Relaxed structures: Mg2NbIn

In Mg2NbIn, one In atom in 8 was replaced by Zn or Cd. All runs used one cell of 32 atoms, in which the atoms and the lattice relaxed.

Mg2NbIn (P4/mmm), relaxed in PBEsol (our DFT code):
{"group": "P4/mmm", "cell": {"a": 4.198, "c": 4.361}, "sites": [["In", "1c", 0.5, 0.5, 0], ["Mg", "2e", 0, 0.5, 0.5], ["Nb", "1a", 0, 0, 0]]}

Mg2NbIn (P4/mmm), relaxed in SG4 (VASP):
{"group": "P4/mmm", "cell": {"a": 4.199, "c": 4.363}, "sites": [["In", "1c", 0.5, 0.5, 0], ["Mg", "2e", 0, 0.5, 0.5], ["Nb", "1a", 0, 0, 0]]}

Mg2NbIn (P4/mmm), relaxed in HSE06 (our DFT code):
{"group": "P4/mmm", "cell": {"a": 4.222, "c": 4.375}, "sites": [["In", "1c", 0.5, 0.5, 0], ["Mg", "2e", 0, 0.5, 0.5], ["Nb", "1a", 0, 0, 0]]}

Zn substituting for In in Mg2NbIn (P4/mmm), 1 in 8, relaxed in r2SCAN (our DFT code):
{"group": "I4/mmm", "cell": {"a": 11.926, "c": 8.708}, "sites": [["In", "2b", 0, 0, 0.5], ["In", "4c", 0, 0.5, 0], ["In", "8h", 0.2495, 0.2495, 0.5], ["Mg", "16k", 0.1255, 0.3745, 0.25], ["Mg", "16m", 0.123, 0.123, 0.245], ["Nb", "8i", 0, 0.2486, 0], ["Nb", "8j", 0, 0.2491, 0.5], ["Zn", "2a", 0, 0, 0]]}

Zn substituting for In in Mg2NbIn (P4/mmm), 1 in 8, relaxed in PBEsol (our DFT code):
{"group": "I4/mmm", "cell": {"a": 11.829, "c": 8.681}, "sites": [["In", "2b", 0, 0, 0.5], ["In", "4c", 0, 0.5, 0], ["In", "8h", 0.2496, 0.2496, 0.5], ["Mg", "16k", 0.1255, 0.3745, 0.25], ["Mg", "16m", 0.1231, 0.1231, 0.2452], ["Nb", "8i", 0, 0.2482, 0], ["Nb", "8j", 0, 0.249, 0.5], ["Zn", "2a", 0, 0, 0]]}

Zn substituting for In in Mg2NbIn (P4/mmm), 1 in 8, relaxed in SG4 (VASP):
{"group": "I4/mmm", "cell": {"a": 11.834, "c": 8.687}, "sites": [["In", "2b", 0, 0, 0.5], ["In", "4c", 0, 0.5, 0], ["In", "8h", 0.2496, 0.2496, 0.5], ["Mg", "16k", 0.1255, 0.3745, 0.25], ["Mg", "16m", 0.1231, 0.1231, 0.2453], ["Nb", "8i", 0, 0.2483, 0], ["Nb", "8j", 0, 0.249, 0.5], ["Zn", "2a", 0, 0, 0]]}

Zn substituting for In in Mg2NbIn (P4/mmm), 1 in 8, relaxed in HSE06 (our DFT code):
{"group": "I4/mmm", "cell": {"a": 11.9, "c": 8.713}, "sites": [["In", "2b", 0, 0, 0.5], ["In", "4c", 0, 0.5, 0], ["In", "8h", 0.2496, 0.2496, 0.5], ["Mg", "16k", 0.1254, 0.3746, 0.25], ["Mg", "16m", 0.1232, 0.1232, 0.2451], ["Nb", "8i", 0, 0.2492, 0], ["Nb", "8j", 0, 0.249, 0.5], ["Zn", "2a", 0, 0, 0]]}

Cd substituting for In in Mg2NbIn (P4/mmm), 1 in 8, relaxed in r2SCAN (our DFT code):
{"group": "I4/mmm", "cell": {"a": 11.979, "c": 8.721}, "sites": [["Cd", "2a", 0, 0, 0], ["In", "2b", 0, 0, 0.5], ["In", "4c", 0, 0.5, 0], ["In", "8h", 0.2497, 0.2497, 0.5], ["Mg", "16k", 0.1252, 0.3748, 0.25], ["Mg", "16m", 0.1242, 0.1242, 0.2469], ["Nb", "8i", 0, 0.2525, 0], ["Nb", "8j", 0, 0.2492, 0.5]]}

Cd substituting for In in Mg2NbIn (P4/mmm), 1 in 8, relaxed in PBEsol (our DFT code):
{"group": "I4/mmm", "cell": {"a": 11.881, "c": 8.692}, "sites": [["Cd", "2a", 0, 0, 0], ["In", "2b", 0, 0, 0.5], ["In", "4c", 0, 0.5, 0], ["In", "8h", 0.2497, 0.2497, 0.5], ["Mg", "16k", 0.1252, 0.3748, 0.25], ["Mg", "16m", 0.1242, 0.1242, 0.2468], ["Nb", "8i", 0, 0.2524, 0], ["Nb", "8j", 0, 0.2492, 0.5]]}

Cd substituting for In in Mg2NbIn (P4/mmm), 1 in 8, relaxed in SG4 (VASP):
{"group": "I4/mmm", "cell": {"a": 11.885, "c": 8.698}, "sites": [["Cd", "2a", 0, 0, 0], ["In", "2b", 0, 0, 0.5], ["In", "4c", 0, 0.5, 0], ["In", "8h", 0.2497, 0.2497, 0.5], ["Mg", "16k", 0.1252, 0.3748, 0.25], ["Mg", "16m", 0.1242, 0.1242, 0.2469], ["Nb", "8i", 0, 0.2524, 0], ["Nb", "8j", 0, 0.2492, 0.5]]}

Cd substituting for In in Mg2NbIn (P4/mmm), 1 in 8, relaxed in HSE06 (our DFT code):
{"group": "I4/mmm", "cell": {"a": 11.95, "c": 8.725}, "sites": [["Cd", "2a", 0, 0, 0], ["In", "2b", 0, 0, 0.5], ["In", "4c", 0, 0.5, 0], ["In", "8h", 0.2497, 0.2497, 0.5], ["Mg", "16k", 0.1252, 0.3748, 0.25], ["Mg", "16m", 0.1243, 0.1243, 0.2469], ["Nb", "8i", 0, 0.2528, 0], ["Nb", "8j", 0, 0.2491, 0.5]]}
